Relaxed structures: ScIn2N3

In ScIn2N3, every In atom was replaced by Al, Ga or Y. Each began in the structure of ScIn2N3, and the atoms and the lattice relaxed within its symmetry.

ScIn2N3 (Immm), relaxed in PBEsol (Quantum ESPRESSO):
{"group": "Immm", "cell": {"a": 3.255, "b": 4.64, "c": 9.65}, "sites": [["In", "4i", 0, 0, 0.1672], ["N", "2b", 0, 0.5, 0.5], ["N", "4j", 0, 0.5, 0.1607], ["Sc", "2c", 0, 0, 0.5]]}

ScGa2N3 (Immm), unstable to distortion according to a learned potential, relaxed in PBEsol (Quantum ESPRESSO):
{"group": "Immm", "cell": {"a": 3.04, "b": 4.409, "c": 9.003}, "sites": [["Ga", "4i", 0, 0, 0.1683], ["N", "2b", 0, 0.5, 0.5], ["N", "4j", 0, 0.5, 0.175], ["Sc", "2c", 0, 0, 0.5]]}

ScY2N3 (Immm), relaxed in PBEsol (Quantum ESPRESSO):
{"group": "Immm", "cell": {"a": 3.341, "b": 4.751, "c": 10.041}, "sites": [["N", "2b", 0, 0.5, 0.5], ["N", "4j", 0, 0.5, 0.1577], ["Sc", "2c", 0, 0, 0.5], ["Y", "4i", 0, 0, 0.1656]]}

ScGa2N3 (Immm), held on the lattice of ScIn2N3, relaxed in PBEsol (Quantum ESPRESSO):
{"group": "Immm", "cell": {"a": 3.255, "b": 4.64, "c": 9.649}, "sites": [["Ga", "4i", 0, 0, 0.1714], ["N", "2b", 0, 0.5, 0.5], ["N", "4j", 0, 0.5, 0.1745], ["Sc", "2c", 0, 0, 0.5]]}
